Relaxed structures: HfTiN

One point defect at a time was put into HfTiN: Hf vacancy; Ti-on-Hf antisite. The perfect cell has 24 atoms. Its lattice was held, and the atoms relaxed.

A neutral Hf vacancy in HfTiN (Pmn21), 24-atom cell, relaxed in PBE (VASP):
23
Lattice="0 5.1986 5.1218 0 -5.1986 5.1218 6.3009 0 -5.1218" pbc="T T T"
N 4.758 1.234 -2.508
Ti 3.175 0.269 -1.481
Hf 4.746 -2.277 -1.078
N 3.19 -1.169 0.05
N 6.261 4.029 0.05
Ti 1.575 -0.371 0.98
Ti 4.811 -0.268 1.108
Ti 4.64 4.931 1.108
Hf 3.151 -2.889 1.419
Hf 6.3 2.309 1.419
Hf 3.104 2.316 1.498
N 1.575 1.195 2.577
N 4.694 1.234 2.613
Ti 6.276 0.269 3.641
Ti 0.071 0.298 3.655
Ti 3.079 0.298 3.655
Hf 1.575 -2.347 4.003
Hf 4.705 -2.277 4.043
N 0.005 -1.223 5.125
N 3.146 -1.223 5.125
Ti 1.575 -0.296 6.162
Hf 0.047 -2.882 6.62
N 1.575 1.133 7.674

A neutral Ti-on-Hf antisite in HfTiN (Pmn21), 24-atom cell, relaxed in PBE (VASP):
24
Lattice="0 5.1986 5.1218 0 -5.1986 5.1218 6.3009 0 -5.1218" pbc="T T T"
N 4.734 1.2 -2.54
Ti 3.145 0.28 -1.482
Hf 4.721 -2.296 -1.111
N 3.12 -1.224 -0.004
N 6.296 -1.203 0.015
Ti 1.575 -0.31 1.083
Ti 4.711 -0.303 1.088
Ti 4.74 4.895 1.088
Hf 3.147 -2.913 1.428
Hf 3.137 2.316 1.473
N 1.575 1.248 2.623
N 4.718 1.2 2.581
Ti 0.018 0.326 3.671
Ti 3.133 0.326 3.671
Hf 1.575 -2.3 4.005
Hf 4.731 -2.296 4.01
Ti 1.575 2.914 4.039
N 3.155 -1.203 5.137
N 0.03 3.975 5.118
Ti 1.575 -0.306 6.21
Hf 0.004 2.285 6.55
Hf 0.013 -2.882 6.595
N 1.575 1.191 7.696
Ti 0.005 0.28 8.761
